MgPt5Zn4 (P4/mmm)

The starting structure is a calculated one from the Alexandria database (agm003639028).

How was it computed?
We optimised the atoms and lattice with plane-wave r2SCAN in our DFT code, keeping the symmetry. For comparison we relaxed it with PBEsol (our DFT code) and the machine-learned potential SevenNet-0.

Computing times, on virtual CPUs of a shared AMD EPYC server
Method | k-points | One run
r2SCAN (our DFT code) | 12×12×2 | 79 s on 1 CPU
r2SCAN (VASP) | 12×12×2 | not given
PBEsol (our DFT code) | 12×12×2 | 53 s on 1 CPU
SCAN+rVV10 (VASP) | 12×12×2 | not given
r2SCAN+SOC (our DFT code) | 12×12×2 | 1.7 min on 2 CPUs
HSE06 (our DFT code) | 11×11×2 | 36 s on 8 CPUs
SevenNet-0 | n/a | under 1 s on 1 CPU
One run is the wall time to compute the 10-atom cell from scratch, at fixed geometry with those k-points, plus any analysis of its bands, orbitals and charges, which differs between methods.

The density of states is a broadened average over interpolated bands, and can be 20% or more from the value at the Fermi level itself.

Where are the atoms?
The crystal is tetragonal (P4/mmm). Its primitive cell in extended XYZ format, in Å:
10
Lattice="2.8766 0 0 0 2.8766 0 0 0 17.4014" pbc="T T T"
Mg 0 0 0
Zn 0 0 3.554
Zn 0 0 13.847
Zn 0 0 6.985
Zn 0 0 10.416
Pt 1.438 1.438 8.701
Pt 1.438 1.438 1.858
Pt 1.438 1.438 15.543
Pt 1.438 1.438 5.266
Pt 1.438 1.438 12.135

What does the calculation predict?
Formation energy (eV/atom): r2SCAN gives −0.686, PBEsol gives −0.619, SevenNet-0 gives −0.608
Volume per atom (Å³): r2SCAN gives 14.40, PBEsol gives 14.22, SevenNet-0 gives 14.95
Bulk modulus (GPa): PBEsol gives 188, SevenNet-0 gives 168
Density of states at E_F (states/eV per atom): r2SCAN gives 0.20, PBEsol gives 0.21
Shear modulus (GPa): PBEsol gives 71, SevenNet-0 gives 30
Debye temperature from elasticity (K): PBEsol gives 303, SevenNet-0 gives 202
Highest phonon at Γ (cm⁻¹): PBEsol gives 302, SevenNet-0 gives 288

It has no band gap in r2SCAN. It has none in HSE06 either.

What is known of its stability?
At 0 K, PBEsol finds no imaginary vibration at the zone centre.